Relaxed structures: InGaSeTe

In InGaSeTe, every In atom was replaced by Na, K or Tl. Each began in the structure of InGaSeTe, and the atoms and the lattice relaxed within its symmetry.

InGaSeTe (P-6m2), relaxed in PBE+D3(BJ) (GPAW):
{"group": "P-6m2", "cell": {"a": 4.054, "c": 16.546}, "sites": [["Ga", "2g", 0, 0, 0.0739], ["In", "2i", "2/3", "1/3", 0.4158], ["Se", "2g", 0, 0, 0.3389], ["Te", "2h", "1/3", "2/3", 0.1519]]}

NaGaSeTe (P-6m2), held on the lattice of InGaSeTe, relaxed in PBE+D3(BJ) (GPAW):
{"group": "P-6m2", "cell": {"a": 4.055, "c": 16.536}, "sites": [["Ga", "2g", 0, 0, 0.0751], ["Na", "2i", "2/3", "1/3", 0.3946], ["Se", "2g", 0, 0, 0.3117], ["Te", "2h", "1/3", "2/3", 0.1541]]}
